Relaxed structures: LiRuF6

In LiRuF6, every Ru atom was replaced by Fe or Os. Each began in the structure of LiRuF6, and the atoms and the lattice relaxed within its symmetry.

LiRuF6 (P312), spin-polarized, relaxed in GAM (VASP):
{"group": "P312", "cell": {"a": 4.997, "c": 4.706}, "sites": [["F", "6l", 0.0307, 0.354, 0.2649], ["Li", "1a", 0, 0, 0], ["Ru", "1d", "1/3", "2/3", 0.5]]}

LiRuF6 (P312), spin-polarized, relaxed in PBEsol+U (SIESTA):
{"group": "P312", "cell": {"a": 4.904, "c": 4.627}, "sites": [["F", "6l", 0.0252, 0.3528, 0.2638], ["Li", "1a", 0, 0, 0], ["Ru", "1d", "1/3", "2/3", 0.5]]}

LiFeF6 (P312), spin-polarized, relaxed in PBEsol (our DFT code):
{"group": "P312", "cell": {"a": 4.807, "c": 4.488}, "sites": [["F", "6l", 0.0387, 0.3667, 0.2733], ["Fe", "1d", "1/3", "2/3", 0.5], ["Li", "1a", 0, 0, 0]]}

LiFeF6 (P312), spin-polarized, relaxed in r2SCAN (our DFT code):
{"group": "P312", "cell": {"a": 4.752, "c": 4.465}, "sites": [["F", "6l", 0.0354, 0.3644, 0.2724], ["Fe", "1d", "1/3", "2/3", 0.5], ["Li", "1a", 0, 0, 0]]}

LiFeF6 (P312), spin-polarized, relaxed in GAM (VASP):
{"group": "P312", "cell": {"a": 4.889, "c": 4.583}, "sites": [["F", "6l", 0.0375, 0.3656, 0.2729], ["Fe", "1d", "1/3", "2/3", 0.5], ["Li", "1a", 0, 0, 0]]}

LiFeF6 (P312), spin-polarized, relaxed in PBEsol+U (SIESTA):
{"group": "P312", "cell": {"a": 4.792, "c": 4.526}, "sites": [["F", "6l", 0.0327, 0.366, 0.2736], ["Fe", "1d", "1/3", "2/3", 0.5], ["Li", "1a", 0, 0, 0]]}

LiOsF6 (P312), spin-polarized, relaxed in PBEsol (our DFT code):
{"group": "P312", "cell": {"a": 4.942, "c": 4.663}, "sites": [["F", "6l", 0.0283, 0.3516, 0.2627], ["Li", "1a", 0, 0, 0], ["Os", "1d", "1/3", "2/3", 0.5]]}

LiOsF6 (P312), spin-polarized, relaxed in r2SCAN (our DFT code):
{"group": "P312", "cell": {"a": 4.881, "c": 4.633}, "sites": [["F", "6l", 0.0241, 0.3484, 0.2612], ["Li", "1a", 0, 0, 0], ["Os", "1d", "1/3", "2/3", 0.5]]}

LiOsF6 (P312), spin-polarized, relaxed in GAM (VASP):
{"group": "P312", "cell": {"a": 5.002, "c": 4.725}, "sites": [["F", "6l", 0.0301, 0.3532, 0.2643], ["Li", "1a", 0, 0, 0], ["Os", "1d", "1/3", "2/3", 0.5]]}

LiOsF6 (P312), spin-polarized, relaxed in PBEsol+U (SIESTA):
{"group": "P312", "cell": {"a": 4.921, "c": 4.673}, "sites": [["F", "6l", 0.0241, 0.3512, 0.2631], ["Li", "1a", 0, 0, 0], ["Os", "1d", "1/3", "2/3", 0.5]]}

LiFeF6 (P312), held on the lattice of LiRuF6, spin-polarized, relaxed in HSE06 (our DFT code):
{"group": "P312", "cell": {"a": 4.953, "c": 4.656}, "sites": [["F", "6l", 0.0517, 0.3757, 0.2817], ["Fe", "1d", "1/3", "2/3", 0.5], ["Li", "1a", 0, 0, 0]]}

LiFeF6 (P312), held on the lattice of LiRuF6, spin-polarized, relaxed in PBEsol (our DFT code):
{"group": "P312", "cell": {"a": 4.924, "c": 4.626}, "sites": [["F", "6l", 0.0474, 0.3722, 0.2789], ["Fe", "1d", "1/3", "2/3", 0.5], ["Li", "1a", 0, 0, 0]]}

LiFeF6 (P312), held on the lattice of LiRuF6, spin-polarized, relaxed in r2SCAN (our DFT code):
{"group": "P312", "cell": {"a": 4.865, "c": 4.6}, "sites": [["F", "6l", 0.0439, 0.3697, 0.2779], ["Fe", "1d", "1/3", "2/3", 0.5], ["Li", "1a", 0, 0, 0]]}

LiFeF6 (P312), held on the lattice of LiRuF6, spin-polarized, relaxed in GAM (VASP):
{"group": "P312", "cell": {"a": 4.997, "c": 4.706}, "sites": [["F", "6l", 0.0454, 0.3703, 0.2777], ["Fe", "1d", "1/3", "2/3", 0.5], ["Li", "1a", 0, 0, 0]]}

LiFeF6 (P312), held on the lattice of LiRuF6, spin-polarized, relaxed in PBEsol+U (SIESTA):
{"group": "P312", "cell": {"a": 4.904, "c": 4.628}, "sites": [["F", "6l", 0.0408, 0.371, 0.2779], ["Fe", "1d", "1/3", "2/3", 0.5], ["Li", "1a", 0, 0, 0]]}
